Relaxed structures: Ba3SSe2

One point defect at a time was put into Ba3SSe2: Se vacancy (site 1 of 2); Ba vacancy (site 2 of 2); Se interstitial. The perfect cell has 36 atoms. Its lattice was held, and the atoms relaxed.

Ba3SSe2 (C2/c), relaxed in r2SCAN:
{"group": "C2/c", "cell": {"a": 8.053, "b": 13.948, "c": 8.047, "beta": 109.45}, "sites": [["Ba", "4d", 0.25, 0.25, 0.5], ["Ba", "8f", 0.2423, 0.0808, 0.0013], ["S", "4e", 0, 0.0838, 0.25], ["Se", "4e", 0, 0.251, 0.75], ["Se", "4e", 0, 0.4167, 0.25]]}

Ba3SSe2 (C2/c), relaxed in r2SCAN+D3(BJ)-ATM:
{"group": "C2/c", "cell": {"a": 8.017, "b": 13.885, "c": 8.011, "beta": 109.45}, "sites": [["Ba", "4d", 0.25, 0.25, 0.5], ["Ba", "8f", 0.2422, 0.0808, 0.0011], ["S", "4e", 0, 0.0839, 0.25], ["Se", "4e", 0, 0.2511, 0.75], ["Se", "4e", 0, 0.4167, 0.25]]}

A neutral Se vacancy (site 1 of 2) in Ba3SSe2 (C2/c), 36-atom cell, spin-polarized, relaxed in r2SCAN:
35
Lattice="1.3489 -6.9739 7.5875 1.3489 6.9739 7.5875 -10.7311 0 7.5898" pbc="T T T"
Ba 0.551 -1.054 3.754
Ba -3.299 1.121 3.798
S -1.985 -1.184 5.699
Ba -0.72 -3.485 7.621
Ba -4.628 -1.117 7.573
Ba -8.753 1.068 7.635
Ba -0.735 1.134 7.598
Ba -4.685 3.485 7.593
Ba -0.61 5.833 7.576
S 0.684 -5.792 9.465
Se -3.347 -3.499 9.485
Se -7.394 -1.177 9.512
Se 0.7 -1.177 9.458
S -3.347 1.161 9.485
Se 0.704 3.471 9.515
Ba -5.974 -3.485 11.349
Ba -2.066 -1.117 11.398
Ba -5.96 1.134 11.373
Ba -10.052 3.486 11.391
Ba -2.009 3.485 11.377
Se -4.721 -5.798 13.28
Se -0.659 -3.475 13.272
S -4.709 -1.184 13.272
Se -8.713 1.129 13.28
Se -0.625 1.176 13.278
Se -4.686 3.499 13.286
Ba -7.246 -1.054 15.217
Ba -3.396 1.121 15.172
Ba -7.373 3.486 15.17
Se -6.05 -3.503 17.043
Se -1.998 -1.156 17.073
S -6.03 1.182 17.093
Ba -8.672 1.068 18.926
Ba -4.736 -1.14 18.982
S -7.364 -1.143 20.868

A neutral Se vacancy (site 1 of 2) in Ba3SSe2 (C2/c), 36-atom cell, spin-polarized, relaxed in PBEsol:
35
Lattice="1.3289 -6.871 7.475 1.3289 6.871 7.475 -10.5735 0 7.4775" pbc="T T T"
Ba 0.536 -1.029 3.691
Ba -3.252 1.101 3.745
S -1.953 -1.171 5.616
Ba -0.716 -3.433 7.513
Ba -4.558 -1.097 7.462
Ba -8.625 1.044 7.525
Ba -0.727 1.116 7.484
Ba -4.617 3.433 7.481
Ba -0.601 5.748 7.465
S 0.673 -5.701 9.325
Se -3.298 -3.451 9.345
Se 0.69 -1.16 9.317
S -3.298 1.147 9.345
Se -7.286 -1.16 9.373
Se 0.698 3.416 9.378
Ba -5.88 -3.433 11.176
Ba -2.038 -1.097 11.228
Ba -5.869 1.116 11.206
Ba -9.905 3.435 11.225
Ba -1.98 3.433 11.208
Se -4.656 -5.712 13.083
Se -0.651 -3.42 13.075
S -4.643 -1.171 13.073
Se -8.585 1.108 13.084
Se -0.611 1.159 13.081
Se -4.616 3.451 13.09
Ba -3.345 1.101 14.944
Ba -7.265 3.435 14.942
Ba -7.132 -1.029 14.999
Se -5.965 -3.455 16.787
Se -1.969 -1.139 16.82
S -5.94 1.17 16.84
Ba -8.545 1.044 18.643
Ba -4.666 -1.123 18.699
S -7.256 -1.127 20.559

A neutral Ba vacancy (site 2 of 2) in Ba3SSe2 (C2/c), 36-atom cell, spin-polarized, relaxed in r2SCAN:
35
Lattice="1.3489 -6.9739 7.5875 1.3489 6.9739 7.5875 -10.7311 0 7.5898" pbc="T T T"
Ba 0.591 -1.065 3.727
Ba -3.3 1.117 3.799
S -2.016 -1.176 5.704
Se -5.927 1.17 5.666
Ba -0.62 -3.506 7.575
Ba -4.63 -1.127 7.608
Ba -0.719 1.125 7.593
Ba -4.689 3.495 7.612
Se -3.345 -3.498 9.489
Se 0.675 -1.156 9.472
S -3.343 1.17 9.49
Se 0.679 3.465 9.484
Se -3.357 5.809 9.494
S 0.483 -5.812 9.567
Se -7.32 -1.242 9.562
Se -7.286 3.576 9.56
Ba -6.022 -3.518 11.439
Ba -2.06 -1.121 11.395
Ba -5.976 1.131 11.361
Ba -1.993 3.491 11.388
S -8.822 5.606 13.118
Se -8.76 -3.344 13.182
Se -0.666 -3.471 13.284
S -4.672 -1.167 13.287
Se -8.707 1.155 13.277
Se -0.658 1.162 13.281
Se -4.678 3.507 13.288
Ba 0.834 -1.105 15.131
Ba -7.299 -1.138 15.165
Ba -3.417 1.125 15.195
Ba -7.39 3.54 15.15
S -6.017 1.178 17.083
Ba -8.721 -3.559 18.876
Ba -8.599 1.107 19
Ba -4.782 -1.076 19.072

A neutral Ba vacancy (site 2 of 2) in Ba3SSe2 (C2/c), 36-atom cell, spin-polarized, relaxed in PBEsol:
35
Lattice="1.3289 -6.871 7.475 1.3289 6.871 7.475 -10.5735 0 7.4775" pbc="T T T"
Ba 0.594 -1.049 3.663
Ba -3.252 1.098 3.749
S -1.983 -1.165 5.621
Se -5.833 1.153 5.584
Ba -0.606 -3.456 7.46
Ba -4.567 -1.106 7.5
Ba -0.712 1.105 7.476
Ba -4.628 3.443 7.502
Se -3.294 -3.452 9.347
Se 0.663 -1.135 9.335
Se 0.668 3.405 9.342
S 0.462 -5.722 9.424
Se -7.201 -1.23 9.422
S -3.288 1.158 9.35
Se -7.17 3.535 9.429
Se -3.303 5.724 9.35
Ba -2.036 -1.105 11.224
Ba -5.89 1.114 11.184
Ba -1.963 3.442 11.219
Ba -5.944 -3.466 11.274
S -8.703 5.514 12.919
Se -8.645 -3.289 12.983
Se -0.652 -3.411 13.088
S -4.602 -1.15 13.09
Se -8.576 1.14 13.085
Se -0.654 1.143 13.083
Se -4.606 3.456 13.091
Ba -7.189 -1.132 14.942
Ba 0.825 -1.086 14.909
Ba -7.277 3.495 14.93
Ba -3.373 1.106 14.971
S -5.935 1.164 16.824
Ba -8.585 -3.513 18.585
Ba -8.468 1.091 18.726
Ba -4.718 -1.055 18.793

A neutral Se interstitial in Ba3SSe2 (C2/c), 36-atom cell, relaxed in r2SCAN:
37
Lattice="1.3489 -6.9739 7.5875 1.3489 6.9739 7.5875 -10.7311 0 7.5898" pbc="T T T"
Ba 0.529 -1.084 3.708
Ba -3.288 1.219 3.819
S -2.049 -1.125 5.641
Ba -4.661 -1.091 7.504
Ba -0.651 -3.384 7.562
Ba -0.738 1.147 7.552
Ba -4.547 3.399 7.735
Se -7.473 -1.133 9.336
S 0.645 -5.725 9.433
Se 0.645 -1.079 9.433
Se 0.645 3.483 9.433
Se -3.298 -3.298 9.533
S -3.36 1.136 9.454
Se -3.317 5.841 9.533
Ba -6.262 1.352 10.975
Ba -6.243 -3.575 11.133
Ba 1.941 -3.384 11.304
Ba -2.02 3.468 11.409
Ba -2.149 -1.035 11.48
Se -8.82 1.227 13.126
Se -4.721 -5.758 13.228
Se -8.792 -3.408 13.164
S -4.721 -2.125 13.228
Se -4.721 0.097 13.228
Se -4.721 3.504 13.228
Se -0.649 -3.408 13.292
Se -0.621 1.227 13.33
Ba -7.502 -5.755 15.049
Ba -7.292 -1.035 14.976
Ba -7.421 3.468 15.047
Ba 0.761 -1.084 15.158
Ba -3.179 1.352 15.481
Se -6.143 -3.298 16.922
S -6.082 1.136 17.002
Ba -8.703 1.147 18.904
Ba -4.781 -1.091 18.951
S -7.392 -1.125 20.815

A neutral Se interstitial in Ba3SSe2 (C2/c), 36-atom cell, relaxed in PBEsol:
37
Lattice="1.3289 -6.871 7.475 1.3289 6.871 7.475 -10.5735 0 7.4775" pbc="T T T"
Ba 0.508 -1.133 3.646
Ba -3.212 1.144 3.771
S -2.02 -1.165 5.556
Ba -4.577 -1.124 7.398
Ba -0.759 1.12 7.413
Ba -0.622 -3.339 7.473
Ba -4.571 3.381 7.5
Ba -0.566 5.738 7.466
Se -7.397 -1.231 9.153
S -3.364 1.135 9.242
S 0.635 -5.679 9.293
Se 0.635 -1.032 9.293
Se 0.635 3.365 9.293
Se -3.22 -3.246 9.444
Se -3.235 5.64 9.436
Ba -6.257 1.229 10.666
Ba -6.061 -3.49 11.089
Ba 1.892 -3.339 11.113
Ba -2.009 3.32 11.246
Ba -2.138 -0.939 11.314
Se -8.731 1.182 12.874
Se -4.651 -5.714 13.032
Se -8.628 -3.352 13.007
S -4.651 -1.676 13.032
Se -4.651 0.659 13.032
Se -4.651 3.483 13.032
Se -0.675 -3.352 13.057
Se -0.572 1.182 13.19
Ba -7.42 -5.727 14.818
Ba -7.165 -0.939 14.75
Ba -7.294 3.319 14.818
Ba -3.045 1.229 15.399
Se -6.083 -3.246 16.62
S -5.939 1.135 16.822
Ba -4.726 -1.124 18.666
Ba -8.544 1.12 18.651
S -7.283 -1.165 20.508

A neutral Se interstitial in Ba3SSe2 (C2/c), 36-atom cell, relaxed in r2SCAN+D3(BJ)-ATM:
37
Lattice="1.3426 -6.9426 7.5536 1.3426 6.9426 7.5536 -10.683 0 7.5562" pbc="T T T"
Ba 0.524 -1.083 3.688
Ba -3.271 1.214 3.803
S -2.042 -1.125 5.614
Ba -0.648 -3.367 7.53
Ba -4.641 -1.091 7.47
Ba -0.738 1.14 7.515
Ba -4.531 3.384 7.7
Se -7.443 -1.134 9.289
S 0.642 -5.698 9.391
Se 0.642 -1.071 9.391
S -3.346 1.127 9.411
Se 0.642 3.46 9.391
Se -3.28 -3.277 9.497
Se -3.299 5.808 9.496
Ba -6.241 1.341 10.913
Ba -6.211 -3.558 11.085
Ba 1.931 -3.367 11.252
Ba -2.137 -1.024 11.434
Ba -2.012 3.444 11.358
Se -8.752 -3.39 13.105
Se -8.784 1.219 13.061
Se -4.7 -5.729 13.169
Se -0.648 -3.39 13.233
S -4.7 -2.096 13.169
Se -4.7 0.126 13.169
Se -4.7 3.483 13.169
Se -0.615 1.219 13.277
Ba -7.263 -1.024 14.904
Ba -7.471 -5.729 14.981
Ba -7.388 3.444 14.98
Ba 0.759 -1.083 15.094
Ba -3.159 1.341 15.425
Se -6.119 -3.277 16.841
S -6.054 1.127 16.927
Ba -8.661 1.14 18.823
Ba -4.759 -1.091 18.868
S -7.358 -1.125 20.724
